Relaxed structures: Ru2CuAl

In Ru2CuAl, every Ru atom was replaced by Ti or Rh. Each began in the structure of Ru2CuAl, and the atoms and the lattice relaxed within its symmetry.

Ru2CuAl (Pmm2), relaxed in PBE (VASP):
{"group": "Pmm2", "cell": {"a": 2.78, "b": 4.2, "c": 4.653}, "sites": [["Al", "1a", 0, 0, 0.674], ["Cu", "1c", 0.5, 0, 0.1746], ["Ru", "1b", 0, 0.5, 0.3213], ["Ru", "1d", 0.5, 0.5, 0.8301]]}

Ru2CuAl (Pmm2), relaxed in r2SCAN (our DFT code):
{"group": "Pmm2", "cell": {"a": 2.761, "b": 4.161, "c": 4.616}, "sites": [["Al", "1a", 0, 0, 0.6736], ["Cu", "1c", 0.5, 0, 0.1758], ["Ru", "1b", 0, 0.5, 0.3194], ["Ru", "1d", 0.5, 0.5, 0.8312]]}

Ti2CuAl (started in P4/mmm), relaxed in PBE (VASP):
{"group": "Pmmm", "cell": {"a": 3.876, "b": 3.881, "c": 4.051}, "sites": [["Al", "1b", 0.5, 0, 0], ["Cu", "1e", 0, 0.5, 0], ["Ti", "1c", 0, 0, 0.5], ["Ti", "1h", 0.5, 0.5, 0.5]]}

Rh2CuAl (Pmm2), relaxed in PBE (VASP):
{"group": "Pmm2", "cell": {"a": 2.787, "b": 4.113, "c": 4.747}, "sites": [["Al", "1a", 0, 0, 0.6653], ["Cu", "1c", 0.5, 0, 0.1708], ["Rh", "1b", 0, 0.5, 0.3288], ["Rh", "1d", 0.5, 0.5, 0.8351]]}

Rh2CuAl (Pmm2), relaxed in r2SCAN (our DFT code):
{"group": "Pmm2", "cell": {"a": 2.76, "b": 4.076, "c": 4.703}, "sites": [["Al", "1a", 0, 0, 0.6645], ["Cu", "1c", 0.5, 0, 0.1709], ["Rh", "1b", 0, 0.5, 0.3284], ["Rh", "1d", 0.5, 0.5, 0.8363]]}

Ti2CuAl (Pmm2), held on the lattice of Ru2CuAl, relaxed in PBEsol (our DFT code):
{"group": "Pmm2", "cell": {"a": 2.746, "b": 4.156, "c": 4.598}, "sites": [["Al", "1a", 0, 0, 0.6765], ["Cu", "1c", 0.5, 0, 0.1714], ["Ti", "1b", 0, 0.5, 0.3242], ["Ti", "1d", 0.5, 0.5, 0.8278]]}

Ti2CuAl (Pmm2), held on the lattice of Ru2CuAl, relaxed in PBE (VASP):
{"group": "Pmm2", "cell": {"a": 2.78, "b": 4.2, "c": 4.653}, "sites": [["Al", "1a", 0, 0, 0.6785], ["Cu", "1c", 0.5, 0, 0.171], ["Ti", "1b", 0, 0.5, 0.3267], ["Ti", "1d", 0.5, 0.5, 0.8238]]}

Ti2CuAl (Pmm2), held on the lattice of Ru2CuAl, relaxed in r2SCAN (our DFT code):
{"group": "Pmm2", "cell": {"a": 2.761, "b": 4.161, "c": 4.616}, "sites": [["Al", "1a", 0, 0, 0.6784], ["Cu", "1c", 0.5, 0, 0.1717], ["Ti", "1b", 0, 0.5, 0.3233], ["Ti", "1d", 0.5, 0.5, 0.8266]]}
